Computed properties of BiSc2Ga3N6 (P3m1)

BiSc2Ga3N6 was modelled from YSc2In3N6 (P3m1; itself made from ScN by substitution) by replacing In by Ga, then replacing Y by Bi.

Method
VASP relaxed the cell in PBEsol, with PBE PAW potentials (N, Sc_sv, Ga_d, Bi_d), a 520 eV cutoff, Gaussian smearing of 0.1 eV. A copy was also relaxed with the machine-learned potential PET-MAD-S 1.6.

Computing times, on virtual CPUs of a shared server
Method | k-points | One run
PBEsol (VASP) | 12×12×2 | 3.1 min on 2 CPUs
PET-MAD-S 1.6 | n/a | under 1 s on 1 CPU
One run is the wall time to compute the 12-atom cell from scratch, at fixed geometry with those k-points, plus any analysis of its bands, orbitals and charges, which differs between methods.

A machine-learned potential finds that this structure, once disturbed, distorts and gains at least 49 meV per atom. Spin-orbit coupling is left out of the properties listed below, though the crystal holds Bi. In PBEsol, the valence edge lies off the points of symmetry and was only roughly located, which at times puts the hole mass 10% or more off.

Structure
The crystal is trigonal (P3m1). Its primitive cell in fractional coordinates:
a, b, c = 3.154, 3.154, 15.478 Å; α, β, γ = 90°, 90°, 120°
N 0 0 0.773
N 0.3333 0.6667 0.5543
N 0.6667 0.3333 0.406
N 0 0 0.2425
N 0.3333 0.6667 0.0889
N 0.6667 0.3333 0.9353
Sc 0.3333 0.6667 0.8529
Sc 0.3333 0.6667 0.3241
Bi 0.6667 0.3333 0.6642
Ga 0 0 0.0106
Ga 0 0 0.482
Ga 0.6667 0.3333 0.1663

Stability
At 0 K, PET-MAD-S 1.6 finds it unstable, with imaginary vibration at the zone centre (down to 77i cm⁻¹).

Properties
Property | Method and value
Band gap (eV) | PBEsol gives 0.56
Formation energy (eV/atom) | PBEsol gives −0.577, PET-MAD-S 1.6 gives −0.611
Volume per atom (Å³) | PBEsol gives 11.11, PET-MAD-S 1.6 gives 11.11
Harmonic-mean hole mass (m_e) | PBEsol gives 0.52

In PBEsol the gap is indirect; the valence edge is mainly N p; the conduction edge is mainly N p and Bi p.